Computed properties of MgYScPd3 (I4/mmm)

This crystal was built from MgSc2Pd3 (P4/mmm) by replacing 50% of the Sc by Y in an ordered pattern.

How was it computed?
We optimised the atoms and lattice with plane-wave r2SCAN in our DFT code, keeping the symmetry. For comparison we relaxed it with the hybrid HSE06 (our DFT code) and PBEsol (our DFT code).

Computing times, on virtual CPUs of a shared AMD EPYC server
Method | k-points | One run
r2SCAN (our DFT code) | 7×7×7 | 1.7 min on 1 CPU
r2SCAN (VASP) | 7×7×7 | not given
PBEsol (our DFT code) | 7×7×7 | 60 s on 1 CPU
r2SCAN+D3(BJ) (our DFT code) | 7×7×7 | 58 s on 1 CPU
HSE06 (our DFT code) | 7×7×7 | 62 s on 16 CPUs
One run is the wall time to compute the 12-atom cell from scratch, at fixed geometry with those k-points, plus any analysis of its bands, orbitals and charges, which differs between methods.

HSE06 tends to make a metal's bands too wide and its moments too large, so a GGA is often nearer to measurement. The density of states is a broadened average over interpolated bands, and can be 20% or more from the value at the Fermi level itself.

Where are the atoms?
The crystal is tetragonal (I4/mmm). Its primitive cell in POSCAR format:
MgYScPd3
1.0
-3.3601 3.3601 0
-3.3601 -3.3601 0
3.3601 0 9.8092
Mg Y Sc Pd
2 2 2 6
Direct
0 0 0
0.5 0.5 0
0.1635 0.1635 0.3271
0.8365 0.8365 0.6729
0.6608 0.6608 0.3217
0.3392 0.3392 0.6783
0.25 0.75 0.5
0.75 0.25 0.5
0.0768 0.5768 0.1535
0.5768 0.0768 0.1535
0.4232 0.9232 0.8465
0.9232 0.4232 0.8465

What does the calculation predict?
Property | Method and value
Formation energy (eV/atom) | r2SCAN gives −0.833, HSE06 gives −0.961, PBEsol gives −0.801
Volume per atom (Å³) | r2SCAN gives 18.46, HSE06 gives 18.61, PBEsol gives 18.02
Bulk modulus (GPa) | r2SCAN gives 103, HSE06 gives 98, PBEsol gives 106
Density of states within 0.4 eV of E_F (states/eV per atom) | r2SCAN gives 0.48, HSE06 gives 0.41, PBEsol gives 0.52

It has no band gap in r2SCAN. It has none in HSE06 either. VdW-DF2 in the program VASP disagrees on the volume per atom, giving 20.03 Å³.

What is known of its stability?
At 0 K, PBEsol finds no imaginary vibration at the zone centre. Its r2SCAN energy of mixing from MgSc2Pd3 and MgY2Pd3 in the P4/mmm structure is +19 meV/atom.